Relaxed structures: La2AgBi

In La2AgBi, one Ag atom in 8 was replaced by Cu or Cd. All runs used one cell of 32 atoms, in which the atoms and the lattice relaxed.

La2AgBi (P4/mmm), relaxed in r2SCAN+SOC:
{"group": "P4/mmm", "cell": {"a": 5.375, "c": 4.178}, "sites": [["Ag", "1a", 0, 0, 0], ["Bi", "1c", 0.5, 0.5, 0], ["La", "2e", 0, 0.5, 0.5]]}

Cu substituting for Ag in La2AgBi (P4/mmm), 1 in 8, relaxed in r2SCAN:
{"group": "I4/mmm", "cell": {"a": 10.724, "c": 16.74}, "sites": [["Ag", "2b", 0, 0, 0.5], ["Ag", "4c", 0, 0.5, 0], ["Ag", "4d", 0, 0.5, 0.25], ["Ag", "4e", 0, 0, 0.2527], ["Bi", "8f", 0.25, 0.25, 0.25], ["Bi", "8h", 0.2484, 0.2484, 0.5], ["Cu", "2a", 0, 0, 0], ["La", "16n", 0, 0.2454, 0.1228], ["La", "16n", 0, 0.2522, 0.3742]]}

Cu substituting for Ag in La2AgBi (P4/mmm), 1 in 8, relaxed in PBEsol:
{"group": "I4/mmm", "cell": {"a": 10.533, "c": 16.519}, "sites": [["Ag", "2b", 0, 0, 0.5], ["Ag", "4c", 0, 0.5, 0], ["Ag", "4d", 0, 0.5, 0.25], ["Ag", "4e", 0, 0, 0.252], ["Bi", "8f", 0.25, 0.25, 0.25], ["Bi", "8h", 0.2486, 0.2486, 0.5], ["Cu", "2a", 0, 0, 0], ["La", "16n", 0, 0.2458, 0.1231], ["La", "16n", 0, 0.2519, 0.3743]]}

Cu substituting for Ag in La2AgBi (P4/mmm), 1 in 8, relaxed in r2SCAN+SOC:
{"group": "I4/mmm", "cell": {"a": 10.732, "c": 16.676}, "sites": [["Ag", "2b", 0, 0, 0.5], ["Ag", "4c", 0, 0.5, 0], ["Ag", "4d", 0, 0.5, 0.25], ["Ag", "4e", 0, 0, 0.2526], ["Bi", "8f", 0.25, 0.25, 0.25], ["Bi", "8h", 0.2483, 0.2483, 0.5], ["Cu", "2a", 0, 0, 0], ["La", "16n", 0, 0.2453, 0.1228], ["La", "16n", 0, 0.2522, 0.3742]]}

Cd substituting for Ag in La2AgBi (P4/mmm), 1 in 8, relaxed in r2SCAN:
{"group": "I4/mmm", "cell": {"a": 10.747, "c": 16.832}, "sites": [["Ag", "2b", 0, 0, 0.5], ["Ag", "4c", 0, 0.5, 0], ["Ag", "4d", 0, 0.5, 0.25], ["Ag", "4e", 0, 0, 0.2517], ["Bi", "8f", 0.25, 0.25, 0.25], ["Bi", "8h", 0.2489, 0.2489, 0], ["Cd", "2a", 0, 0, 0], ["La", "16n", 0, 0.2493, 0.3761], ["La", "16n", 0, 0.2529, 0.1269]]}

Cd substituting for Ag in La2AgBi (P4/mmm), 1 in 8, relaxed in PBEsol:
{"group": "I4/mmm", "cell": {"a": 10.555, "c": 16.612}, "sites": [["Ag", "2b", 0, 0, 0.5], ["Ag", "4c", 0, 0.5, 0], ["Ag", "4d", 0, 0.5, 0.25], ["Ag", "4e", 0, 0, 0.2503], ["Bi", "8f", 0.25, 0.25, 0.25], ["Bi", "8h", 0.2487, 0.2487, 0], ["Cd", "2a", 0, 0, 0], ["La", "16n", 0, 0.2494, 0.376], ["La", "16n", 0, 0.2532, 0.1269]]}

Cd substituting for Ag in La2AgBi (P4/mmm), 1 in 8, relaxed in r2SCAN+SOC:
{"group": "I4/mmm", "cell": {"a": 10.754, "c": 16.765}, "sites": [["Ag", "2b", 0, 0, 0.5], ["Ag", "4c", 0, 0.5, 0], ["Ag", "4d", 0, 0.5, 0.25], ["Ag", "4e", 0, 0, 0.2513], ["Bi", "8f", 0.25, 0.25, 0.25], ["Bi", "8h", 0.2491, 0.2491, 0], ["Cd", "2a", 0, 0, 0], ["La", "16n", 0, 0.2493, 0.376], ["La", "16n", 0, 0.2529, 0.1268]]}
